Relaxed structures: Cs2NpBr6

In Cs2NpBr6, every Np atom was replaced by W or Pt. Each began in the structure of Cs2NpBr6, and the atoms and the lattice relaxed within its symmetry.

Cs2NpBr6 (Fm-3m), spin-polarized, not the ground state, relaxed in PBEsol (our DFT code):
{"group": "Fm-3m", "cell": {"a": 10.981}, "sites": [["Br", "24e", 0, 0, 0.2493], ["Cs", "8c", 0.25, 0.25, 0.25], ["Np", "4a", 0, 0, 0]]}

Cs2NpBr6 (Fm-3m), spin-polarized, not the ground state, relaxed in PBEsol+U (our DFT code):
{"group": "Fm-3m", "cell": {"a": 10.995}, "sites": [["Br", "24e", 0, 0, 0.2528], ["Cs", "8c", 0.25, 0.25, 0.25], ["Np", "4a", 0, 0, 0]]}

Cs2WBr6 (Fm-3m), relaxed in PBEsol+U (our DFT code):
{"group": "Fm-3m", "cell": {"a": 10.552}, "sites": [["Br", "24e", 0, 0, 0.2386], ["Cs", "8c", 0.25, 0.25, 0.25], ["W", "4a", 0, 0, 0]]}

Cs2PtBr6 (Fm-3m), relaxed in PBEsol (our DFT code):
{"group": "Fm-3m", "cell": {"a": 10.616}, "sites": [["Br", "24e", 0, 0, 0.2332], ["Cs", "8c", 0.25, 0.25, 0.25], ["Pt", "4a", 0, 0, 0]]}

Cs2PtBr6 (Fm-3m), relaxed in PBEsol+U (our DFT code):
{"group": "Fm-3m", "cell": {"a": 10.616}, "sites": [["Br", "24e", 0, 0, 0.2332], ["Cs", "8c", 0.25, 0.25, 0.25], ["Pt", "4a", 0, 0, 0]]}

Cs2PtBr6 (Fm-3m), held on the lattice of Cs2NpBr6, relaxed in PBEsol (our DFT code):
{"group": "Fm-3m", "cell": {"a": 10.98}, "sites": [["Br", "24e", 0, 0, 0.2257], ["Cs", "8c", 0.25, 0.25, 0.25], ["Pt", "4a", 0, 0, 0]]}

Cs2PtBr6 (Fm-3m), held on the lattice of Cs2NpBr6, relaxed in PBEsol+U (our DFT code):
{"group": "Fm-3m", "cell": {"a": 10.994}, "sites": [["Br", "24e", 0, 0, 0.2254], ["Cs", "8c", 0.25, 0.25, 0.25], ["Pt", "4a", 0, 0, 0]]}

Cs2PtBr6 (Fm-3m), held on the lattice of Cs2NpBr6, relaxed in r2SCAN (VASP):
{"group": "Fm-3m", "cell": {"a": 11.176}, "sites": [["Br", "24e", 0, 0, 0.2235], ["Cs", "8c", 0.25, 0.25, 0.25], ["Pt", "4a", 0, 0, 0]]}
